Relaxed structures: Ta2GaC

A uniaxial stress strained Ta2GaC along [1-100]. Positive strain is tensile. The atoms and the rest of the lattice relaxed, so that the only stress is the imposed one.

Ta2GaC (P63/mmc), -1.2% uniaxial strain along [1-100], relaxed in r2SCAN:
{"group": "Cmcm", "cell": {"a": 3.114, "b": 5.316, "c": 13.614}, "sites": [["C", "4a", 0, 0, 0], ["Ga", "4c", 0, 0.3307, 0.25], ["Ta", "8f", 0, 0.3342, 0.5912]]}

Ta2GaC (P63/mmc), -1.2% uniaxial strain along [1-100], relaxed in PBEsol:
{"group": "Cmcm", "cell": {"a": 3.101, "b": 5.296, "c": 13.549}, "sites": [["C", "4a", 0, 0, 0], ["Ga", "4c", 0, 0.3305, 0.25], ["Ta", "8f", 0, 0.3343, 0.5909]]}

Ta2GaC (P63/mmc), -1.2% uniaxial strain along [1-100], relaxed in r2SCAN+SOC:
{"group": "Cmcm", "cell": {"a": 3.114, "b": 5.317, "c": 13.601}, "sites": [["C", "4a", 0, 0, 0], ["Ga", "4c", 0, 0.3307, 0.25], ["Ta", "8f", 0, 0.3342, 0.5911]]}

Ta2GaC (P63/mmc), -1.2% uniaxial strain along [1-100], relaxed in HSE06:
{"group": "Cmcm", "cell": {"a": 3.105, "b": 5.305, "c": 13.657}, "sites": [["C", "4a", 0, 0, 0], ["Ga", "4c", 0, 0.331, 0.25], ["Ta", "8f", 0, 0.334, 0.5902]]}

Ta2GaC (P63/mmc), +1.2% uniaxial strain along [1-100], relaxed in r2SCAN:
{"group": "Cmcm", "cell": {"a": 3.101, "b": 5.445, "c": 13.482}, "sites": [["C", "4a", 0, 0, 0], ["Ga", "4c", 0, 0.3358, 0.25], ["Ta", "8f", 0, 0.3327, 0.591]]}

Ta2GaC (P63/mmc), +1.2% uniaxial strain along [1-100], relaxed in PBEsol:
{"group": "Cmcm", "cell": {"a": 3.089, "b": 5.424, "c": 13.414}, "sites": [["C", "4a", 0, 0, 0], ["Ga", "4c", 0, 0.3359, 0.25], ["Ta", "8f", 0, 0.3327, 0.5906]]}

Ta2GaC (P63/mmc), +1.2% uniaxial strain along [1-100], relaxed in r2SCAN+SOC:
{"group": "Cmcm", "cell": {"a": 3.101, "b": 5.446, "c": 13.47}, "sites": [["C", "4a", 0, 0, 0], ["Ga", "4c", 0, 0.3357, 0.25], ["Ta", "8f", 0, 0.3327, 0.5909]]}

Ta2GaC (P63/mmc), +1.2% uniaxial strain along [1-100], relaxed in HSE06:
{"group": "Cmcm", "cell": {"a": 3.098, "b": 5.434, "c": 13.523}, "sites": [["C", "4a", 0, 0, 0], ["Ga", "4c", 0, 0.3354, 0.25], ["Ta", "8f", 0, 0.3328, 0.59]]}

Ta2GaC (P63/mmc), +2.4% uniaxial strain along [1-100], relaxed in r2SCAN:
{"group": "Cmcm", "cell": {"a": 3.097, "b": 5.51, "c": 13.412}, "sites": [["C", "4a", 0, 0, 0], ["Ga", "4c", 0, 0.3379, 0.25], ["Ta", "8f", 0, 0.3323, 0.5908]]}

Ta2GaC (P63/mmc), +2.4% uniaxial strain along [1-100], relaxed in PBEsol:
{"group": "Cmcm", "cell": {"a": 3.085, "b": 5.489, "c": 13.348}, "sites": [["C", "4a", 0, 0, 0], ["Ga", "4c", 0, 0.3383, 0.25], ["Ta", "8f", 0, 0.3322, 0.5905]]}

Ta2GaC (P63/mmc), +2.4% uniaxial strain along [1-100], relaxed in r2SCAN+SOC:
{"group": "Cmcm", "cell": {"a": 3.096, "b": 5.511, "c": 13.402}, "sites": [["C", "4a", 0, 0, 0], ["Ga", "4c", 0, 0.3379, 0.25], ["Ta", "8f", 0, 0.3323, 0.5908]]}

Ta2GaC (P63/mmc), +2.4% uniaxial strain along [1-100], other dimensions held, relaxed in r2SCAN:
{"group": "Cmcm", "cell": {"a": 3.107, "b": 5.51, "c": 13.55}, "sites": [["C", "4a", 0, 0, 0], ["Ga", "4c", 0, 0.3371, 0.25], ["Ta", "8f", 0, 0.3324, 0.5903]]}

Ta2GaC (P63/mmc), +2.4% uniaxial strain along [1-100], other dimensions held, relaxed in PBEsol:
{"group": "Cmcm", "cell": {"a": 3.095, "b": 5.489, "c": 13.482}, "sites": [["C", "4a", 0, 0, 0], ["Ga", "4c", 0, 0.3375, 0.25], ["Ta", "8f", 0, 0.3323, 0.59]]}

Ta2GaC (P63/mmc), +2.4% uniaxial strain along [1-100], other dimensions held, relaxed in r2SCAN+SOC:
{"group": "Cmcm", "cell": {"a": 3.107, "b": 5.511, "c": 13.536}, "sites": [["C", "4a", 0, 0, 0], ["Ga", "4c", 0, 0.3371, 0.25], ["Ta", "8f", 0, 0.3324, 0.5903]]}

Ta2GaC (P63/mmc), +2.4% uniaxial strain along [1-100], other dimensions held, relaxed in HSE06:
{"group": "Cmcm", "cell": {"a": 3.1, "b": 5.498, "c": 13.593}, "sites": [["C", "4a", 0, 0, 0], ["Ga", "4c", 0, 0.3368, 0.25], ["Ta", "8f", 0, 0.3325, 0.5893]]}
